Relaxed structures: Rb2KOCl

One point defect at a time was put into Rb2KOCl: Rb vacancy; Li interstitial. The perfect cell has 30 atoms. Its lattice was held, and the atoms relaxed.

Rb2KOCl (Cmcm), relaxed in r2SCAN:
{"group": "Cmcm", "cell": {"a": 4.154, "b": 14.214, "c": 9.836}, "sites": [["Cl", "4c", 0, 0.2646, 0.75], ["K", "4c", 0, 0.0679, 0.25], ["O", "4a", 0, 0, 0], ["Rb", "8f", 0, 0.3756, 0.0521]]}

Rb2KOCl (Cmcm), relaxed in PBEsol:
{"group": "Cmcm", "cell": {"a": 4.112, "b": 14.081, "c": 9.798}, "sites": [["Cl", "4c", 0, 0.2646, 0.75], ["K", "4c", 0, 0.0677, 0.25], ["O", "4a", 0, 0, 0], ["Rb", "8f", 0, 0.3754, 0.0509]]}

A neutral Rb vacancy in Rb2KOCl (Cmcm), 30-atom cell, spin-polarized, relaxed in r2SCAN:
29
Lattice="6.2313 7.107 0 -6.2313 7.107 0 0 0 9.8357" pbc="T T T"
O 2.077 7.144 0.083
Rb -0.032 5.407 0.521
Rb 4.187 5.407 0.521
K 0.05 0.867 2.402
Cl 2.077 3.298 2.426
K -2.127 7.974 2.402
K 2.077 8.111 2.538
Cl -1.956 3.26 2.568
Cl -0.121 10.367 2.568
Rb -4.154 5.269 4.213
Rb 0.005 5.288 4.445
Rb 4.149 5.288 4.445
O -2.102 7.053 4.904
O 0.025 14.16 4.904
O 2.077 7.068 4.956
Rb -4.154 8.834 5.415
Rb -0.054 8.81 5.493
Rb 4.208 8.81 5.493
Cl 2.077 10.79 7.168
Cl 0.027 3.795 7.413
K -2.176 6.088 7.407
K 2.077 6.197 7.442
Cl -2.104 10.902 7.413
K 0.099 13.195 7.407
Rb -4.154 8.777 9.308
Rb 0.135 9.085 9.366
Rb 4.019 9.085 9.366
O -1.861 7.326 9.682
O 6.015 7.326 9.682

A neutral Rb vacancy in Rb2KOCl (Cmcm), 30-atom cell, spin-polarized, relaxed in PBEsol:
29
Lattice="6.1679 7.0407 0 -6.1679 7.0407 0 0 0 9.7978" pbc="T T T"
O 2.056 7.08 0.072
Rb -0.033 5.355 0.5
Rb 4.145 5.355 0.5
K 0.042 0.855 2.382
Cl 2.056 3.26 2.43
K -2.098 7.896 2.382
K 2.056 8.029 2.513
Cl -1.937 3.229 2.564
Cl -0.119 10.27 2.564
Rb -4.112 5.211 4.221
Rb 0.001 5.236 4.437
Rb 4.111 5.236 4.437
O -2.081 6.984 4.888
O 2.056 7.006 4.927
O 0.025 14.025 4.888
Rb -4.112 8.749 5.38
Rb -0.052 8.736 5.452
Rb 4.164 8.736 5.452
Cl 2.056 10.681 7.133
Cl 0.028 3.767 7.373
K -2.152 6.036 7.403
K 2.056 6.148 7.408
Cl -2.084 10.807 7.373
K 0.096 13.077 7.403
Rb -4.112 8.691 9.294
Rb 0.123 9.004 9.339
Rb 3.989 9.004 9.339
O -1.835 7.255 9.656
O 5.947 7.255 9.656

A neutral Li interstitial in Rb2KOCl (Cmcm), 30-atom cell, relaxed in r2SCAN:
{"group": "C2/m", "cell": {"a": 14.214, "b": 12.463, "c": 9.836, "beta": 90.0}, "sites": [["Cl", "4i", 0.2443, 0.5, 0.2464], ["Cl", "8j", 0.2295, 0.174, 0.2528], ["K", "4i", 0.0636, 0, 0.2475], ["K", "8j", 0.0674, 0.3422, 0.2445], ["Li", "2d", 0, 0.5, 0.5], ["O", "2a", 0, 0, 0], ["O", "2c", 0, 0, 0.5], ["O", "4g", 0, 0.3363, 0], ["O", "4h", 0, 0.3597, 0.5], ["Rb", "4i", 0.1249, 0.5, 0.9444], ["Rb", "4i", 0.1789, 0.5, 0.5561], ["Rb", "8j", 0.1158, 0.1759, 0.5595], ["Rb", "8j", 0.1232, 0.1671, 0.9509]]}

A neutral Li interstitial in Rb2KOCl (Cmcm), 30-atom cell, relaxed in PBEsol:
{"group": "C2/m", "cell": {"a": 14.081, "b": 12.336, "c": 9.798, "beta": 90.0}, "sites": [["Cl", "4i", 0.2442, 0.5, 0.2473], ["Cl", "8j", 0.2295, 0.1738, 0.2529], ["K", "4i", 0.0632, 0, 0.2477], ["K", "8j", 0.0673, 0.342, 0.2448], ["Li", "2d", 0, 0.5, 0.5], ["O", "2a", 0, 0, 0], ["O", "2c", 0, 0, 0.5], ["O", "4g", 0, 0.3361, 0], ["O", "4h", 0, 0.358, 0.5], ["Rb", "4i", 0.1248, 0.5, 0.9454], ["Rb", "4i", 0.1803, 0.5, 0.5564], ["Rb", "8j", 0.1162, 0.1759, 0.5585], ["Rb", "8j", 0.1235, 0.1669, 0.9517]]}
